Ni9InSn2 (P4/mmm)

The starting structure is a calculated one from the Alexandria database (agm005855364).

PBEsol: plane-wave DFT (GPAW), gave the structure
PET-OMat-S: machine-learned potential, relaxed for itself
r2SCAN: meta-GGA DFT (VASP), relaxed for itself
MS-PBEl: meta-GGA DFT (VASP), relaxed for itself

Computing times, on virtual CPUs of a shared Intel Xeon server
Method | k-points | One run
PBEsol (GPAW) | 9×9×3 | 9.4 min on 8 CPUs
r2SCAN (VASP) | 9×9×3 | not given
MS-PBEl (VASP) | 9×9×3 | not given
PET-OMat-S | n/a | under 1 s on 1 CPU
PBEsol+DMFT (w2dynamics) | 10×10×4 | not given
One run is the wall time to compute the 12-atom cell from scratch, at fixed geometry with those k-points, plus any analysis of its bands, orbitals and charges, which differs between methods. DMFT's k-points and times are for primitive cells, which can have fewer atoms, and one run covers its bands and all the iterations of its loop.

MS-PBEl is a meta-GGA “made simple”, meant for molecules on metals. The density of states is a broadened average over interpolated bands, and can be 20% or more from the value at the Fermi level itself. The spins were started parallel, and another order may lie lower.

Property | Method and value
Formation energy (eV/atom) | PBEsol gives −0.181, PET-OMat-S gives −0.140
Spin moment per atom (μB) | PBEsol gives 0.04, r2SCAN gives 0.10, MS-PBEl gives 0.12
Volume per atom (Å³) | PBEsol gives 12.44, PET-OMat-S gives 12.93
Bulk modulus (GPa) | PET-OMat-S gives 163
Density of states within 0.4 eV of E_F (states/eV per atom) | PBEsol gives 1.03, r2SCAN gives 0.75, MS-PBEl gives 0.68

It has no band gap in PBEsol, and the states at the Fermi level are mainly Ni d. Dynamical mean-field theory (PBEsol+DMFT in w2dynamics; U = 8.5 eV and J = 0.93 eV on Ni d) describes the paramagnet at 600 K. Such results depend on U and J. The paramagnet is a Fermi liquid. It has a mass enhancement of 1.7 and no large unscreened d moment.

At 0 K, PET-OMat-S finds no imaginary vibration in a supercell of 48 atoms.

{"space_group": "P4/mmm (No. 123)", "abc_angstrom": [3.679, 3.679, 11.033], "angles": [90, 90, 90], "sites": [["Ni", "1a", 0, 0, 0], ["Ni", "2e", 0, 0.5, 0.5], ["Ni", "2g", 0, 0, 0.3347], ["Ni", "4i", 0, 0.5, 0.1679], ["In", "1c", 0.5, 0.5, 0], ["Sn", "2h", 0.5, 0.5, 0.3328]]}